BaLuAuTe3 (Cmcm)

This crystal was modelled from BaScAuTe3 (Cmcm) by replacing Sc by Lu.

Our DFT code relaxed the cell in PBEsol, with our DFT code's soft PAW datasets, plane waves to 420 eV, Gaussian smearing of 0.02 eV. That geometry also served for the hybrid HSE06 (VASP). A copy was also relaxed with the machine-learned potential SevenNet-l3i5.

Computing times, on virtual CPUs of a shared AMD EPYC server
Method | k-points | One run
PBEsol (our DFT code) | 6×6×2 | 94 s on 1 CPU
r2SCAN (our DFT code) | 6×6×2 | 63 s on 2 CPUs
HSE06 (VASP) | 4×4×1 | not given
r2SCAN0 (our DFT code) | 5×5×2 | 85 s on 6 CPUs
SevenNet-l3i5 | n/a | under 1 s on 1 CPU
One run is the wall time to compute the 12-atom cell from scratch, at fixed geometry with those k-points, plus any analysis of its bands, orbitals and charges, which differs between methods. Semilocal runs correct the energies, forces and stresses of r2SCAN0 (our DFT code) for a coarse k-mesh, and a single run's time leaves them out.

A machine-learned potential finds that this structure, once disturbed, distorts and gains at least 6 meV per atom. Spin-orbit coupling is left out of the properties listed below, though the crystal holds Te.

The crystal is orthorhombic (Cmcm). Its primitive cell in POSCAR format:
BaLuAuTe3
1.0
6.4266 4.1906 0
-7.6722 0.0068 0
0 0 11.1848
Lu Te Ba Au
2 6 2 2
Direct
0 0 0
0 0 0.5
0.0792 0.9208 0.25
0.9208 0.0792 0.75
0.6395 0.3605 0.5462
0.3605 0.6395 0.4538
0.3605 0.6395 0.0461
0.6395 0.3605 0.9538
0.7602 0.2398 0.25
0.2398 0.7602 0.75
0.4637 0.5363 0.25
0.5363 0.4637 0.75

Lu has 6 Te at 3.03 to 3.04 Å.

Property | Method and value
Band gap (eV) | PBEsol gives 0.46, HSE06 gives 1.11
Formation energy (eV/atom) | PBEsol gives −1.184, SevenNet-l3i5 gives −1.205
Volume per atom (Å³) | PBEsol gives 30.01, SevenNet-l3i5 gives 32.51
Bulk modulus (GPa) | PBEsol gives 43, SevenNet-l3i5 gives 33
Harmonic-mean electron mass (m_e) | PBEsol gives 0.522
Harmonic-mean hole mass (m_e) | PBEsol gives 0.24

In PBEsol the gap is indirect; the valence edge is mainly Te p. r2SCAN0 typically makes a semiconductor's gap 0.7 eV too wide. The hybrid r2SCAN0 in our DFT code disagrees on the band gap, giving 2.08 eV.

At 0 K, PBEsol finds a vibration that is very soft or unstable.